Computed properties of Ba2Zn2Ge (C2/c)

This crystal was built from Ba2Au2Sn (C2/c) by replacing Au by Zn, then replacing Sn by Ge.

Structure relaxed by r2SCAN in a DFT program. Relaxed separately: the hybrid HSE06 and PBEsol.

Computing times, on virtual CPUs of a shared Intel Xeon server
Method | k-points | One run
r2SCAN | 6×6×4 | 2.5 min on 2 CPUs
PBEsol | 6×6×4 | 2.6 min on 1 CPU
r2SCAN+SOC | 6×6×4 | 3.5 min on 4 CPUs
HSE06 | 6×6×4 | 3.1 min on 8 CPUs
One run is the wall time to compute the 10-atom cell from scratch, at fixed geometry with those k-points, plus any analysis of its bands, orbitals and charges, which differs between methods.

HSE06 tends to make a metal's bands too wide and its moments too large, so a GGA is often nearer to measurement. The density of states is a broadened average over interpolated bands, and can be 20% or more from the value at the Fermi level itself.

Property | Method and value
Formation energy (eV/atom) | r2SCAN gives −0.314, HSE06 gives −0.272, PBEsol gives −0.292
Volume per atom (Å³) | r2SCAN gives 28.95, HSE06 gives 29.65, PBEsol gives 27.29
Bulk modulus (GPa) | r2SCAN gives 29, PBEsol gives 32
Density of states at E_F (states/eV per atom) | r2SCAN gives 0.64, HSE06 gives 0.57, PBEsol gives 0.67

It has no band gap in r2SCAN. It has none in HSE06 either.

At 0 K, PBEsol finds no imaginary vibration at the zone centre, though the machine-learned potential PET-OMAD-S finds almost no stiffness against one strain.

The crystal is monoclinic (C2/c). Its primitive cell in JSON:
{"lattice_angstrom": [[5.7411, -3.1022, 0.2324], [5.7411, 3.1022, 0.2324], [-2.0908, 0.0, 8.0433]], "species": ["Ge", "Ge", "Ba", "Ba", "Ba", "Ba", "Zn", "Zn", "Zn", "Zn"], "fractional": [[0.3621, 0.6379, 0.75], [0.6379, 0.3621, 0.25], [0.0559, 0.251, 0.669], [0.9441, 0.749, 0.331], [0.749, 0.9441, 0.831], [0.251, 0.0559, 0.169], [0.7046, 0.5111, 0.9916], [0.2954, 0.4889, 0.0084], [0.4889, 0.2954, 0.5084], [0.5111, 0.7046, 0.4916]]}